Relaxed structures: CuGaSeTe

Biaxial strain was applied to CuGaSeTe in the (001) plane. Positive strain is tensile. Indices refer to the conventional cell of the ordered crystal (I212121). On the tetragonal axes of the simpler crystal in which Cu and Ga aren't told apart, (001) is of the type {001}. The atoms and the rest of the lattice relaxed, so that the only stress is the imposed one.

CuGaSeTe (I212121), relaxed in LDA:
{"group": "I2_12_12_1", "cell": {"a": 5.716, "b": 5.727, "c": 11.387}, "sites": [["Cu", "4c", 0, 0.25, 0.6121], ["Ga", "4c", 0, 0.25, 0.1182], ["Se", "4b", 0.25, 0.0056, 0.5], ["Te", "4a", 0.231, 0.5, 0.75]]}

CuGaSeTe (I212121), +1% biaxial strain in the (001) plane, relaxed in LDA:
{"group": "I2_12_12_1", "cell": {"a": 5.774, "b": 5.784, "c": 11.252}, "sites": [["Cu", "4c", 0, 0.25, 0.6122], ["Ga", "4c", 0, 0.25, 0.1182], ["Se", "4b", 0.25, 0.0052, 0.5], ["Te", "4a", 0.2315, 0.5, 0.75]]}

CuGaSeTe (I212121), +2% biaxial strain in the (001) plane, relaxed in LDA:
{"group": "I2_12_12_1", "cell": {"a": 5.831, "b": 5.841, "c": 11.115}, "sites": [["Cu", "4c", 0, 0.25, 0.6123], ["Ga", "4c", 0, 0.25, 0.1181], ["Se", "4b", 0.25, 0.0047, 0.5], ["Te", "4a", 0.2321, 0.5, 0.75]]}

CuGaSeTe (I212121), +3% biaxial strain in the (001) plane, relaxed in LDA:
{"group": "I2_12_12_1", "cell": {"a": 5.888, "b": 5.899, "c": 10.977}, "sites": [["Cu", "4c", 0, 0.25, 0.6125], ["Ga", "4c", 0, 0.25, 0.118], ["Se", "4b", 0.25, 0.0043, 0.5], ["Te", "4a", 0.2328, 0.5, 0.75]]}

CuGaSeTe (I212121), +3% biaxial strain in the (001) plane, other dimensions held, relaxed in LDA:
{"group": "I2_12_12_1", "cell": {"a": 5.888, "b": 5.899, "c": 11.387}, "sites": [["Cu", "4c", 0, 0.25, 0.6133], ["Ga", "4c", 0, 0.25, 0.1181], ["Se", "4b", 0.25, 0.005, 0.5], ["Te", "4a", 0.2326, 0.5, 0.75]]}
